Crystal record: La2YTl3Se6 (C2/m)

This crystal was built from SmTlSe2 (R-3m) by replacing Sm by La, then replacing 33.3% of the La by Y in an ordered pattern.

How was it computed?
Our DFT code relaxed the cell in r2SCAN, with our DFT code's soft PAW datasets, plane waves to 500 eV, Gaussian smearing of 0.02 eV. That geometry also served for the hybrid HSE06 (VASP). A copy was also relaxed with PBEsol (our DFT code).

Computing times, on virtual CPUs of a shared Intel Xeon server
Method | k-points | One run
r2SCAN (our DFT code) | 4×4×3 | 2.2 min on 2 CPUs
PBEsol (our DFT code) | 4×4×3 | 1.8 min on 1 CPU
MS-B86bl (VASP) | 4×4×3 | not given
r2SCAN+rVV10+SOC (our DFT code) | 4×4×3 | 3 min on 4 CPUs
HSE06 (VASP) | 2×2×2 | not given
M06-SX (VASP) | 2×2×2 | not given
One run is the wall time to compute the 12-atom cell from scratch, at fixed geometry with those k-points, plus any analysis of its bands, orbitals and charges, which differs between methods.

Spin-orbit coupling is left out of the properties listed below, though the crystal holds Tl.

Where are the atoms?
The crystal is monoclinic (C2/m). Its primitive cell in POSCAR format:
La2YTl3Se6
1.0
6.5057 -3.7561 0.0018
6.5029 3.7512 0.0009
-2.167 1.2511 7.694
Se Y La Tl
6 1 2 3
Direct
0.2494 0 0.7119
0.5697 0.321 0.7087
0.8907 0.679 0.7087
0.4303 0.679 0.2913
0.7506 0 0.2881
0.1093 0.321 0.2913
0.5 0 0.5
0.8334 0.3332 0.5
0.1666 0.6668 0.5
0 0 0
0.3324 0.3352 0
0.6676 0.6648 0

What does the calculation predict?
Band gap (eV): r2SCAN gives 1.80, HSE06 gives 2.05, PBEsol gives 1.23
Formation energy (eV/atom): r2SCAN gives −1.649, PBEsol gives −1.383
Volume per atom (Å³): r2SCAN gives 31.31, PBEsol gives 29.78
Mean static permittivity: r2SCAN gives 21.6, PBEsol gives 21.8
Bulk modulus (GPa): PBEsol gives 42

In r2SCAN the gap is indirect; the valence edge is mainly Se p and Tl s.

What is known of its stability?
At 0 K, r2SCAN finds no imaginary vibration at the zone centre. Its r2SCAN energy of mixing from LaTlSe2 and YTlSe2 in the R-3m structure is +5 meV/atom.